Crystal record: YAlC (Cmcm)

The starting structure is a calculated one from the Materials Cloud three-dimensional crystals database, as copied in the data set Massive Atomic Diversity.

The geometry is from r2SCAN (our DFT code, 500 eV cutoff) under symmetry constraints. Values from the hybrid HSE06 (our DFT code) follow a separate relaxation.

Computing times, on virtual CPUs of a shared AMD EPYC server
Method | k-points | One run
r2SCAN (our DFT code) | 11×11×7 | 54 s on 1 CPU
OFR2 (VASP) | 11×11×7 | not given
r2SCAN+D3(BJ) (our DFT code) | 11×11×7 | 27 s on 1 CPU
HSE06 (our DFT code) | 9×9×6 | 44 s on 4 CPUs
One run is the wall time to compute the 6-atom cell from scratch, at fixed geometry with those k-points, plus any analysis of its bands, orbitals and charges, which differs between methods.

The formation energy's elemental references include diamond-cubic C. The plasma energy is the unscreened one, from the bands' slopes on the Fermi surface, which was sampled on a fine grid of its own, and not on the k-mesh. It is not the plasmon's energy, which is shifted by transitions between bands. Among metals that have been measured, Drude fits to optical data mostly come within 10% of such values for simple and noble metals. They are up to about 40% lower for transition metals and their compounds, and lower still for strongly correlated ones. The mean over directions is a root mean square. The resistivity is only the part that phonons cause in a perfect, ordered crystal, by the Boltzmann equation with harmonic phonons and no thermal expansion. In tests, half of 74 compounds measured 1.1 to 2 times r2SCAN's value, or 1.2 to 2.1 times PBEsol's, in part from their defects. A quarter measured more, carbides often several times as much, and a few about a third less than was computed. The mean over directions is the inverse of the mean conductivity, and is near a polycrystal's value. HSE06 tends to make a metal's bands too wide and its moments too large, so a GGA is often nearer to measurement.

Formation energy (eV/atom): r2SCAN gives −0.563, HSE06 gives −0.510
Volume per atom (Å³): r2SCAN gives 16.38, HSE06 gives 16.27
Resistivity from phonons at 300 K (mean over directions), in μΩ cm: r2SCAN gives 22.2
Drude plasma energy (mean over directions), in eV: r2SCAN gives 2.78

It has no band gap in r2SCAN, and the states at the Fermi level are mainly Y d and C p. It has none in HSE06 either.

At 0 K, r2SCAN finds no imaginary vibration in a supercell of 192 atoms.

The crystal is orthorhombic (Cmcm). Its primitive cell in extended XYZ format, in Å:
6
Lattice="1.7024 -5.7176 0 1.7024 5.7176 0 0 0 5.0483" pbc="T T T"
C 1.702 3.748 3.786
C 1.702 -3.748 1.262
Al 1.702 -0.809 3.786
Al 1.702 0.809 1.262
Y 1.702 -3.746 3.786
Y 1.702 3.746 1.262